Relaxed structures: Mo3Ru2Ni

In Mo3Ru2Ni, every Ru atom was replaced by Co or Rh. Each began in the structure of Mo3Ru2Ni, and the atoms and the lattice relaxed within its symmetry.

Mo3Ru2Ni (P-6m2), relaxed in OFR2 (VASP):
{"group": "P-6m2", "cell": {"a": 2.726, "c": 13.022}, "sites": [["Mo", "1d", "1/3", "2/3", 0.5], ["Mo", "2h", "1/3", "2/3", 0.1601], ["Ni", "1e", "2/3", "1/3", 0], ["Ru", "2i", "2/3", "1/3", 0.3289]]}

Mo3Ru2Ni (P-6m2), relaxed in HSEsol (our DFT code):
{"group": "P-6m2", "cell": {"a": 2.698, "c": 12.929}, "sites": [["Mo", "1d", "1/3", "2/3", 0.5], ["Mo", "2h", "1/3", "2/3", 0.16], ["Ni", "1e", "2/3", "1/3", 0], ["Ru", "2i", "2/3", "1/3", 0.3286]]}

Mo3Co2Ni (P-6m2), spin-polarized, unstable to distortion according to a learned potential, relaxed in OFR2 (VASP):
{"group": "P-6m2", "cell": {"a": 2.662, "c": 12.604}, "sites": [["Co", "2i", "2/3", "1/3", 0.3343], ["Mo", "1d", "1/3", "2/3", 0.5], ["Mo", "2h", "1/3", "2/3", 0.1686], ["Ni", "1e", "2/3", "1/3", 0]]}

Mo3Rh2Ni (P-6m2), relaxed in OFR2 (VASP):
{"group": "P-6m2", "cell": {"a": 2.723, "c": 13.038}, "sites": [["Mo", "1d", "1/3", "2/3", 0.5], ["Mo", "2h", "1/3", "2/3", 0.16], ["Ni", "1e", "2/3", "1/3", 0], ["Rh", "2i", "2/3", "1/3", 0.33]]}

Mo3Rh2Ni (P-6m2), relaxed in HSEsol (our DFT code):
{"group": "P-6m2", "cell": {"a": 2.699, "c": 12.917}, "sites": [["Mo", "1d", "1/3", "2/3", 0.5], ["Mo", "2h", "1/3", "2/3", 0.1603], ["Ni", "1e", "2/3", "1/3", 0], ["Rh", "2i", "2/3", "1/3", 0.3302]]}

Mo3Co2Ni (P-6m2), held on the lattice of Mo3Ru2Ni, spin-polarized, relaxed in OFR2 (VASP):
{"group": "P-6m2", "cell": {"a": 2.726, "c": 13.018}, "sites": [["Co", "2i", "2/3", "1/3", 0.3343], ["Mo", "1d", "1/3", "2/3", 0.5], ["Mo", "2h", "1/3", "2/3", 0.1687], ["Ni", "1e", "2/3", "1/3", 0]]}
